Orthorhombic Cs3CoGe4 from first principles

The starting structure is that of K3AuGe4 (Pmmn), with Au replaced by Co, and K replaced by Cs.

Method
VASP relaxed the atoms and the lattice in PBE, with PBE PAW potentials (Co, Ge_d, Cs_sv), a 520 eV cutoff, Gaussian smearing of 0.1 eV and 4×2×5 k-points along the computed cell's own vectors. The spins are collinear and spin–orbit coupling is left out, so no moment has an orbital part. An atom's moment is the part within a sphere round it, so the atoms' moments needn't add up to the cell's. In a test, such moments on V to Ni lay typically 0.2 to 0.4 μB from measured ordered moments. In a test, a search of spin orders like the one below ended with antiparallel spins for three in four known antiferromagnets, and with parallel ones for seven in eight ferromagnets.

Computing times, on virtual CPUs of a shared Intel Xeon server
Method | k-points | Work | Runs | Total CPU time
PBE (VASP) | 4×2×5 | 1 cell of 16 atoms, relaxed | 6 | 6.8 h
A total includes any relaxation, mostly from another method's geometry, and further runs for band edges, spin states, other properties or references, whose cells and meshes can differ.

The atoms moved far, or the cell changed much in shape, as it relaxed. So its bonds may not be those of the starting structure. The PBE formation energy is against the pure elements, each relaxed by the same method, and has no fitted corrections. In a test on known compounds, such values lay typically 0.05 eV per atom from measured enthalpies, and over 0.18 in one case of ten. It doesn't show whether the crystal is stable against other compounds.

Structure
The crystal is orthorhombic, Pmmn (No. 59, origin choice 1), with a = 7.552 Å, b = 13.928 Å, c = 5.529 Å. These and the sites are of the conventional cell, and the computed one has 16 atoms.

Element | Site | Position | Spin moment in PBE (μB)
Co | 2b | 0, 1/2, 0.3014 | 0.88
Ge | 4f | 0.3177, 0, 0.0475 | 0.00
Ge | 4e | 0, 0.3966, 0.6357 | 0.00
Cs | 2a | 0, 0, 0.5548 | 0.00
Cs | 4e | 0, 0.2298, 0.1384 | 0.00

Results
Net spin moment of the 16-atom cell: PBE gives 1.79 μB
Formation energy: PBE gives −0.060 eV/atom
Volume: PBE gives 36.35 Å³ per atom

In PBE the state given has parallel spins, and no gap or one of under 0.1 eV. Its spins started with sizes of 2.5 μB on Co. The crystal was first relaxed from a start with parallel spins, and one other pattern of signs was then tried at that geometry. The first state is the one given. The other had antiparallel spins that cancel, and lay 1 meV per atom of Co above it. So small a difference leaves the true order open. The relaxation kept the symmetry of the atoms and their starting spins. Any distortions of under 0.02 Å were then averaged out.